Relaxed structures: Pd6GeSi2

In Pd6GeSi2, every Pd atom was replaced by Ni or Ru. Each began in the structure of Pd6GeSi2, and the atoms and the lattice relaxed within its symmetry.

Pd6GeSi2 (P-6), relaxed in AM05 (VASP):
{"group": "P-6", "cell": {"a": 6.532, "c": 3.434}, "sites": [["Ge", "1e", "2/3", "1/3", 0], ["Pd", "3j", 0.2626, 0.0035, 0], ["Pd", "3k", 0.0232, 0.6177, 0.5], ["Si", "1b", 0, 0, 0.5], ["Si", "1c", "1/3", "2/3", 0]]}

Pd6GeSi2 (P-6), relaxed in BEEF-vdW (VASP):
{"group": "P-6", "cell": {"a": 6.679, "c": 3.497}, "sites": [["Ge", "1e", "2/3", "1/3", 0], ["Pd", "3j", 0.2624, 0.0061, 0], ["Pd", "3k", 0.0295, 0.6192, 0.5], ["Si", "1b", 0, 0, 0.5], ["Si", "1c", "1/3", "2/3", 0]]}

Pd6GeSi2 (P-6), relaxed in rSCAN (VASP):
{"group": "P-6", "cell": {"a": 6.561, "c": 3.487}, "sites": [["Ge", "1e", "2/3", "1/3", 0], ["Pd", "3j", 0.2625, 0.0046, 0], ["Pd", "3k", 0.0257, 0.6182, 0.5], ["Si", "1b", 0, 0, 0.5], ["Si", "1c", "1/3", "2/3", 0]]}

Pd6GeSi2 (P-6), relaxed in vdW-DF-C09 (SIESTA):
{"group": "P-6", "cell": {"a": 6.604, "c": 3.415}, "sites": [["Ge", "1e", "2/3", "1/3", 0], ["Pd", "3j", 0.2627, 0.0019, 0], ["Pd", "3k", 0.0206, 0.6168, 0.5], ["Si", "1b", 0, 0, 0.5], ["Si", "1c", "1/3", "2/3", 0]]}

Ni6GeSi2 (P-6), relaxed in r2SCAN (our DFT code):
{"group": "P-6", "cell": {"a": 6.373, "c": 2.829}, "sites": [["Ge", "1e", "2/3", "1/3", 0], ["Ni", "3j", 0.0021, 0.2811, 0], ["Ni", "3k", 0.0118, 0.6292, 0.5], ["Si", "1b", 0, 0, 0.5], ["Si", "1c", "1/3", "2/3", 0]]}

Ni6GeSi2 (P-6), relaxed in PBEsol (our DFT code):
{"group": "P-6", "cell": {"a": 6.399, "c": 2.786}, "sites": [["Ge", "1e", "2/3", "1/3", 0], ["Ni", "3j", 0.0023, 0.2844, 0], ["Ni", "3k", 0.0103, 0.6305, 0.5], ["Si", "1b", 0, 0, 0.5], ["Si", "1c", "1/3", "2/3", 0]]}

Ni6GeSi2 (P-6), relaxed in AM05 (VASP):
{"group": "P-6", "cell": {"a": 6.404, "c": 2.773}, "sites": [["Ge", "1e", "2/3", "1/3", 0], ["Ni", "3j", 0.0023, 0.2846, 0], ["Ni", "3k", 0.0107, 0.6309, 0.5], ["Si", "1b", 0, 0, 0.5], ["Si", "1c", "1/3", "2/3", 0]]}

Ni6GeSi2 (P-6), relaxed in BEEF-vdW (VASP):
{"group": "P-6", "cell": {"a": 6.47, "c": 2.865}, "sites": [["Ge", "1e", "2/3", "1/3", 0], ["Ni", "3j", 0.0022, 0.2809, 0], ["Ni", "3k", 0.0126, 0.629, 0.5], ["Si", "1b", 0, 0, 0.5], ["Si", "1c", "1/3", "2/3", 0]]}

Ni6GeSi2 (P-6), relaxed in rSCAN (VASP) (doubtful: it relaxed to a cell whose proportions differ from the given one's by over 8%):
{"group": "P-6", "cell": {"a": 6.133, "c": 3.099}, "sites": [["Ge", "1e", "2/3", "1/3", 0], ["Ni", "3j", 0.0024, 0.2654, 0], ["Ni", "3k", 0.0153, 0.6192, 0.5], ["Si", "1b", 0, 0, 0.5], ["Si", "1c", "1/3", "2/3", 0]]}

Ru6GeSi2 (P-6), relaxed in PBEsol (our DFT code):
{"group": "P-6", "cell": {"a": 6.103, "c": 3.775}, "sites": [["Ge", "1e", "2/3", "1/3", 0], ["Ru", "3j", 0.0008, 0.2531, 0], ["Ru", "3k", 0.0203, 0.6057, 0.5], ["Si", "1b", 0, 0, 0.5], ["Si", "1c", "1/3", "2/3", 0]]}

Ru6GeSi2 (P-6), relaxed in AM05 (VASP):
{"group": "P-6", "cell": {"a": 6.094, "c": 3.765}, "sites": [["Ge", "1e", "2/3", "1/3", 0], ["Ru", "3j", 0.0006, 0.2524, 0], ["Ru", "3k", 0.0215, 0.6058, 0.5], ["Si", "1b", 0, 0, 0.5], ["Si", "1c", "1/3", "2/3", 0]]}

Ru6GeSi2 (P-6), relaxed in BEEF-vdW (VASP):
{"group": "P-6", "cell": {"a": 6.184, "c": 3.819}, "sites": [["Ge", "1e", "2/3", "1/3", 0], ["Ru", "3j", 0.0012, 0.2534, 0], ["Ru", "3k", 0.0205, 0.6062, 0.5], ["Si", "1b", 0, 0, 0.5], ["Si", "1c", "1/3", "2/3", 0]]}

Ru6GeSi2 (P-6), relaxed in rSCAN (VASP):
{"group": "P-6", "cell": {"a": 6.122, "c": 3.797}, "sites": [["Ge", "1e", "2/3", "1/3", 0], ["Ru", "3j", 0.0008, 0.2533, 0], ["Ru", "3k", 0.02, 0.606, 0.5], ["Si", "1b", 0, 0, 0.5], ["Si", "1c", "1/3", "2/3", 0]]}

Ru6GeSi2 (P-6), relaxed in vdW-DF-C09 (SIESTA):
{"group": "P-6", "cell": {"a": 6.144, "c": 3.785}, "sites": [["Ge", "1e", "2/3", "1/3", 0], ["Ru", "3j", 0.001, 0.2531, 0], ["Ru", "3k", 0.0213, 0.6057, 0.5], ["Si", "1b", 0, 0, 0.5], ["Si", "1c", "1/3", "2/3", 0]]}

Ni6GeSi2 (P-6), held on the lattice of Pd6GeSi2, relaxed in r2SCAN (our DFT code):
{"group": "P-6", "cell": {"a": 6.55, "c": 3.495}, "sites": [["Ge", "1e", "2/3", "1/3", 0], ["Ni", "3j", 0.2579, 0.0087, 0], ["Ni", "3k", 0.0743, 0.6566, 0.5], ["Si", "1b", 0, 0, 0.5], ["Si", "1c", "1/3", "2/3", 0]]}

Ni6GeSi2 (P-6), held on the lattice of Pd6GeSi2, relaxed in PBEsol (our DFT code):
{"group": "P-6", "cell": {"a": 6.534, "c": 3.447}, "sites": [["Ge", "1e", "2/3", "1/3", 0], ["Ni", "3j", 0.2589, 0.0065, 0], ["Ni", "3k", 0.0652, 0.6495, 0.5], ["Si", "1b", 0, 0, 0.5], ["Si", "1c", "1/3", "2/3", 0]]}

Ni6GeSi2 (P-6), held on the lattice of Pd6GeSi2, relaxed in AM05 (VASP):
{"group": "P-6", "cell": {"a": 6.533, "c": 3.434}, "sites": [["Ge", "1e", "2/3", "1/3", 0], ["Ni", "3j", 0.2584, 0.0058, 0], ["Ni", "3k", 0.0628, 0.6471, 0.5], ["Si", "1b", 0, 0, 0.5], ["Si", "1c", "1/3", "2/3", 0]]}

Ni6GeSi2 (P-6), held on the lattice of Pd6GeSi2, relaxed in BEEF-vdW (VASP):
{"group": "P-6", "cell": {"a": 6.679, "c": 3.498}, "sites": [["Ge", "1e", "2/3", "1/3", 0], ["Ni", "3j", 0.2575, 0.0077, 0], ["Ni", "3k", 0.072, 0.6534, 0.5], ["Si", "1b", 0, 0, 0.5], ["Si", "1c", "1/3", "2/3", 0]]}

Ni6GeSi2 (P-6), held on the lattice of Pd6GeSi2, relaxed in rSCAN (VASP):
{"group": "P-6", "cell": {"a": 6.562, "c": 3.487}, "sites": [["Ge", "1e", "2/3", "1/3", 0], ["Ni", "3j", 0.2579, 0.0088, 0], ["Ni", "3k", 0.074, 0.6561, 0.5], ["Si", "1b", 0, 0, 0.5], ["Si", "1c", "1/3", "2/3", 0]]}
